Relaxed structures: Ge3SiC4

In Ge3SiC4, every Si atom was replaced by Sn or Pb. Each began in the structure of Ge3SiC4, and the atoms and the lattice relaxed within its symmetry.

Ge3SiC4 (Pm), relaxed in PBEsol (our DFT code):
{"group": "Pm", "cell": {"a": 4.683, "b": 2.828, "c": 7.239, "beta": 91.84}, "sites": [["C", "1a", 0.2962, 0, 0.7157], ["C", "1b", 0.4726, 0.5, 0.6941], ["C", "1b", 0.538, 0.5, 0.3396], ["C", "1b", 0.6616, 0.5, 0.5259], ["Ge", "1a", 0.2704, 0, 0.2726], ["Ge", "1a", 0.9604, 0, 0.5294], ["Ge", "1b", 0.6747, 0.5, 0.968], ["Si", "1a", 0.1261, 0, 0.9548]]}

Ge3SiC4 (Pm), relaxed in SOGGA (VASP):
{"group": "Pm", "cell": {"a": 4.672, "b": 2.811, "c": 7.191, "beta": 91.55}, "sites": [["C", "1a", 0.296, 0, 0.7154], ["C", "1b", 0.4715, 0.5, 0.6935], ["C", "1b", 0.5423, 0.5, 0.3357], ["C", "1b", 0.6631, 0.5, 0.5247], ["Ge", "1a", 0.2702, 0, 0.273], ["Ge", "1a", 0.9608, 0, 0.5306], ["Ge", "1b", 0.6709, 0.5, 0.9712], ["Si", "1a", 0.1253, 0, 0.956]]}

Ge3SiC4 (Pm), relaxed in LDA (GPAW):
{"group": "Pm", "cell": {"a": 4.664, "b": 2.81, "c": 7.186, "beta": 91.68}, "sites": [["C", "1a", 0.2973, 0, 0.7161], ["C", "1b", 0.4717, 0.5, 0.6936], ["C", "1b", 0.5405, 0.5, 0.3387], ["C", "1b", 0.6611, 0.5, 0.5255], ["Ge", "1a", 0.2703, 0, 0.2724], ["Ge", "1a", 0.9611, 0, 0.5296], ["Ge", "1b", 0.6735, 0.5, 0.9691], ["Si", "1a", 0.1245, 0, 0.9549]]}

Ge3SiC4 (Pm), relaxed in HSE06 (our DFT code):
{"group": "Pm", "cell": {"a": 4.692, "b": 2.816, "c": 7.253, "beta": 91.9}, "sites": [["C", "1a", 0.2928, 0, 0.7159], ["C", "1b", 0.4725, 0.5, 0.6951], ["C", "1b", 0.542, 0.5, 0.3398], ["C", "1b", 0.6597, 0.5, 0.5258], ["Ge", "1a", 0.2712, 0, 0.2747], ["Ge", "1a", 0.9597, 0, 0.5285], ["Ge", "1b", 0.6727, 0.5, 0.9638], ["Si", "1a", 0.1295, 0, 0.9564]]}

Ge3SiC4 (Pm), relaxed in optB88-vdW (SIESTA):
{"group": "Pm", "cell": {"a": 4.772, "b": 2.917, "c": 7.368, "beta": 92.21}, "sites": [["C", "1a", 0.2943, 0, 0.7166], ["C", "1b", 0.4747, 0.5, 0.6958], ["C", "1b", 0.5355, 0.5, 0.3403], ["C", "1b", 0.6629, 0.5, 0.5269], ["Ge", "1a", 0.2725, 0, 0.2728], ["Ge", "1a", 0.958, 0, 0.5279], ["Ge", "1b", 0.6806, 0.5, 0.9668], ["Si", "1a", 0.1214, 0, 0.953]]}

Ge3SnC4 (Pm), unstable to distortion according to a learned potential, relaxed in HSE06 (our DFT code):
{"group": "Pm", "cell": {"a": 4.815, "b": 2.875, "c": 8.112, "beta": 94.04}, "sites": [["C", "1a", 0.2944, 0, 0.6913], ["C", "1b", 0.4652, 0.5, 0.6802], ["C", "1b", 0.5305, 0.5, 0.3698], ["C", "1b", 0.6558, 0.5, 0.5346], ["Ge", "1a", 0.2778, 0, 0.3032], ["Ge", "1a", 0.9508, 0, 0.5308], ["Ge", "1b", 0.6611, 0.5, 0.9173], ["Sn", "1a", 0.1644, 0, 0.9729]]}

Ge3PbC4 (Pm), unstable to distortion according to a learned potential, relaxed in PBEsol (our DFT code):
{"group": "Pm", "cell": {"a": 4.785, "b": 2.855, "c": 8.703, "beta": 98.64}, "sites": [["C", "1a", 0.2806, 0, 0.3401], ["C", "1b", 0.4348, 0.5, 0.3432], ["C", "1b", 0.6204, 0.5, 0.6299], ["C", "1b", 0.6962, 0.5, 0.4767], ["Ge", "1a", 0.3909, 0, 0.6933], ["Ge", "1a", 0.9769, 0, 0.4601], ["Ge", "1b", 0.5582, 0.5, 0.1197], ["Pb", "1a", 0.0419, 0, 0.9371]]}

Ge3PbC4 (Pm), unstable to distortion according to a learned potential, relaxed in SOGGA (VASP):
{"group": "Pm", "cell": {"a": 4.793, "b": 2.845, "c": 8.536, "beta": 99.08}, "sites": [["C", "1a", 0.283, 0, 0.3402], ["C", "1b", 0.4363, 0.5, 0.3436], ["C", "1b", 0.6277, 0.5, 0.6354], ["C", "1b", 0.6996, 0.5, 0.4777], ["Ge", "1a", 0.3913, 0, 0.6942], ["Ge", "1a", 0.9766, 0, 0.4584], ["Ge", "1b", 0.5536, 0.5, 0.1155], ["Pb", "1a", 0.0319, 0, 0.9351]]}

Ge3PbC4 (Pm), unstable to distortion according to a learned potential, relaxed in LDA (GPAW):
{"group": "Pm", "cell": {"a": 4.751, "b": 2.835, "c": 8.604, "beta": 98.94}, "sites": [["C", "1a", 0.2809, 0, 0.3377], ["C", "1b", 0.4339, 0.5, 0.3425], ["C", "1b", 0.6208, 0.5, 0.631], ["C", "1b", 0.6949, 0.5, 0.4771], ["Ge", "1a", 0.3889, 0, 0.695], ["Ge", "1a", 0.9778, 0, 0.4605], ["Ge", "1b", 0.5602, 0.5, 0.1184], ["Pb", "1a", 0.0427, 0, 0.9377]]}

Ge3PbC4 (Pm), unstable to distortion according to a learned potential, relaxed in r2SCAN (our DFT code):
{"group": "Pm", "cell": {"a": 4.761, "b": 2.87, "c": 9.014, "beta": 97.75}, "sites": [["C", "1a", 0.2715, 0, 0.3414], ["C", "1b", 0.4296, 0.5, 0.3411], ["C", "1b", 0.6061, 0.5, 0.6209], ["C", "1b", 0.6918, 0.5, 0.4753], ["Ge", "1a", 0.3893, 0, 0.6888], ["Ge", "1a", 0.973, 0, 0.4622], ["Ge", "1b", 0.5691, 0.5, 0.1294], ["Pb", "1a", 0.0696, 0, 0.9409]]}

Ge3PbC4 (Pm), unstable to distortion according to a learned potential, relaxed in HSE06 (our DFT code):
{"group": "Pm", "cell": {"a": 4.836, "b": 2.855, "c": 8.766, "beta": 96.75}, "sites": [["C", "1a", 0.2861, 0, 0.3461], ["C", "1b", 0.4379, 0.5, 0.3463], ["C", "1b", 0.6219, 0.5, 0.6271], ["C", "1b", 0.6944, 0.5, 0.4735], ["Ge", "1a", 0.385, 0, 0.6866], ["Ge", "1a", 0.9723, 0, 0.4589], ["Ge", "1b", 0.5488, 0.5, 0.1202], ["Pb", "1a", 0.0537, 0, 0.9414]]}

Ge3PbC4 (Pm), unstable to distortion according to a learned potential, relaxed in optB88-vdW (SIESTA):
{"group": "Pm", "cell": {"a": 4.814, "b": 2.926, "c": 9.092, "beta": 98.56}, "sites": [["C", "1a", 0.2697, 0, 0.3376], ["C", "1b", 0.43, 0.5, 0.3404], ["C", "1b", 0.6118, 0.5, 0.6239], ["C", "1b", 0.6926, 0.5, 0.4755], ["Ge", "1a", 0.3925, 0, 0.6931], ["Ge", "1a", 0.9756, 0, 0.4626], ["Ge", "1b", 0.5705, 0.5, 0.127], ["Pb", "1a", 0.0573, 0, 0.9399]]}
